Computed properties of Cd3MgSeTe3 (Pmm2)

This crystal was derived from Cd3ZnSeTe3 (Pmm2; itself made from CdTe by substitution) by replacing Zn by Mg.

How was it computed?
Our DFT code relaxed the cell in r2SCAN, with our DFT code's soft PAW datasets, plane waves to 500 eV, Gaussian smearing of 0.02 eV. That geometry also served for the hybrid HSE06 (VASP).

Computing times, on virtual CPUs of a shared AMD EPYC server
Method | k-points | One run
r2SCAN (our DFT code) | 6×3×4 | 82 s on 1 CPU
GLLB-SC (GPAW) | 6×3×4 | not given
OFR2 (VASP) | 6×3×4 | not given
HSE06 (VASP) | 3×2×2 | not given
RS-DDH (VASP) | 3×2×2 | not given
One run is the wall time to compute the 8-atom cell from scratch, at fixed geometry with those k-points, plus any analysis of its bands, orbitals and charges, which differs between methods. One run of RS-DDH (VASP) leaves out the run for its permittivity.

Spin-orbit coupling is left out of the properties listed below, though the crystal holds Te. For the thermal conductivity, force constants were fitted to randomly displaced supercells, with k-meshes of their own, for the phonons' Boltzmann equation with three-phonon, four-phonon and isotope scattering. The crystal is perfect, ordered and at its 0 K volume, and conduction and scattering by electrons are left out. With r2SCAN or PBEsol, half of about 90 measured crystals came within a fifth and nine in ten within a factor of 2, not counting the softest and most anharmonic, for which no value is given. A random alloy can conduct several times less than an ordered one, and tens of times less if its masses differ widely. A learned potential lacks long-range dipole forces, and is typically 10 to 25% from DFT.

Where are the atoms?
data_Cd3MgSeTe3
_symmetry_space_group_name_H-M 'Pmm2'
_symmetry_Int_Tables_number 25
_cell_length_a 4.553
_cell_length_b 9.099
_cell_length_c 6.407
_cell_angle_alpha 90
_cell_angle_beta 90
_cell_angle_gamma 90
loop_
_atom_site_label
_atom_site_fract_x
_atom_site_fract_y
_atom_site_fract_z
Mg1 0 0 0.0057
Se1 0.5 0.5 0.7502
Cd1 0 0.5 0.9765
Cd2 0.5 0.2606 0.5087
Te1 0 0.254 0.2472
Te2 0.5 0 0.7558

What does the calculation predict?
Band gap (eV): r2SCAN gives 1.40, HSE06 gives 1.78
Formation energy (eV/atom): r2SCAN gives −0.730
Volume per atom (Å³): r2SCAN gives 33.18
Mean lattice thermal conductivity at 300 K (W/(m K)): r2SCAN gives 4.36

In r2SCAN the gap is direct; the valence edge is mainly Te p. All-electron PBEsol in the program FLEUR disagrees on the band gap, giving 0.80 eV. Local-orbital PBEsol in the program SIESTA disagrees on the formation energy, giving −0.486 eV/atom.

What is known of its stability?
At 0 K, r2SCAN finds no imaginary vibration at the zone centre.